Relaxed structures: TiPt3Si3Ge

A uniaxial stress strained TiPt3Si3Ge along [010]. Positive strain is tensile. Indices refer to the conventional cell of the ordered crystal (Pm). The atoms and the rest of the lattice relaxed, so that the only stress is the imposed one.

TiPt3Si3Ge (Pm), relaxed in PBEsol (VASP):
{"group": "Pm", "cell": {"a": 5.587, "b": 3.569, "c": 6.17, "beta": 90.49}, "sites": [["Ge", "1b", 0.8201, 0.5, 0.5876], ["Pt", "1a", 0.0111, 0, 0.8175], ["Pt", "1a", 0.4915, 0, 0.68], ["Pt", "1b", 0.0072, 0.5, 0.1995], ["Si", "1a", 0.1658, 0, 0.4227], ["Si", "1a", 0.6781, 0, 0.0646], ["Si", "1b", 0.3345, 0.5, 0.9222], ["Ti", "1b", 0.4916, 0.5, 0.3059]]}

TiPt3Si3Ge (Pm), -2% uniaxial strain along [010], relaxed in PBEsol (VASP):
{"group": "Pm", "cell": {"a": 5.625, "b": 3.497, "c": 6.217, "beta": 90.43}, "sites": [["Ge", "1b", 0.8195, 0.5, 0.584], ["Pt", "1a", 0.011, 0, 0.8176], ["Pt", "1a", 0.4907, 0, 0.6806], ["Pt", "1b", 0.0073, 0.5, 0.1989], ["Si", "1a", 0.1667, 0, 0.4259], ["Si", "1a", 0.6776, 0, 0.0617], ["Si", "1b", 0.3348, 0.5, 0.9258], ["Ti", "1b", 0.4924, 0.5, 0.3055]]}

TiPt3Si3Ge (Pm), -1% uniaxial strain along [010], relaxed in PBEsol (VASP):
{"group": "Pm", "cell": {"a": 5.605, "b": 3.533, "c": 6.194, "beta": 90.47}, "sites": [["Ge", "1b", 0.8198, 0.5, 0.5857], ["Pt", "1a", 0.0111, 0, 0.8176], ["Pt", "1a", 0.4911, 0, 0.6803], ["Pt", "1b", 0.0073, 0.5, 0.1992], ["Si", "1a", 0.1662, 0, 0.4243], ["Si", "1a", 0.6779, 0, 0.0632], ["Si", "1b", 0.3347, 0.5, 0.924], ["Ti", "1b", 0.492, 0.5, 0.3057]]}

TiPt3Si3Ge (Pm), +1% uniaxial strain along [010], relaxed in PBEsol (VASP):
{"group": "Pm", "cell": {"a": 5.569, "b": 3.605, "c": 6.148, "beta": 90.53}, "sites": [["Ge", "1b", 0.8205, 0.5, 0.5894], ["Pt", "1a", 0.0112, 0, 0.8175], ["Pt", "1a", 0.4919, 0, 0.6797], ["Pt", "1b", 0.0071, 0.5, 0.1998], ["Si", "1a", 0.1653, 0, 0.4211], ["Si", "1a", 0.6784, 0, 0.066], ["Si", "1b", 0.3344, 0.5, 0.9205], ["Ti", "1b", 0.4912, 0.5, 0.3061]]}

TiPt3Si3Ge (Pm), +2% uniaxial strain along [010], relaxed in PBEsol (VASP):
{"group": "Pm", "cell": {"a": 5.551, "b": 3.64, "c": 6.125, "beta": 90.56}, "sites": [["Ge", "1b", 0.8209, 0.5, 0.5912], ["Pt", "1a", 0.0112, 0, 0.8174], ["Pt", "1a", 0.4924, 0, 0.6794], ["Pt", "1b", 0.007, 0.5, 0.2], ["Si", "1a", 0.1649, 0, 0.4196], ["Si", "1a", 0.6784, 0, 0.0674], ["Si", "1b", 0.3343, 0.5, 0.9188], ["Ti", "1b", 0.4908, 0.5, 0.3063]]}

TiPt3Si3Ge (Pm), +2% uniaxial strain along [010], other dimensions held, relaxed in PBEsol (VASP):
{"group": "Pm", "cell": {"a": 5.587, "b": 3.64, "c": 6.17, "beta": 90.49}, "sites": [["Ge", "1b", 0.8193, 0.5, 0.5907], ["Pt", "1a", 0.0104, 0, 0.8164], ["Pt", "1a", 0.4907, 0, 0.6804], ["Pt", "1b", 0.0086, 0.5, 0.201], ["Si", "1a", 0.1658, 0, 0.4205], ["Si", "1a", 0.6802, 0, 0.0664], ["Si", "1b", 0.3331, 0.5, 0.9194], ["Ti", "1b", 0.4919, 0.5, 0.3052]]}
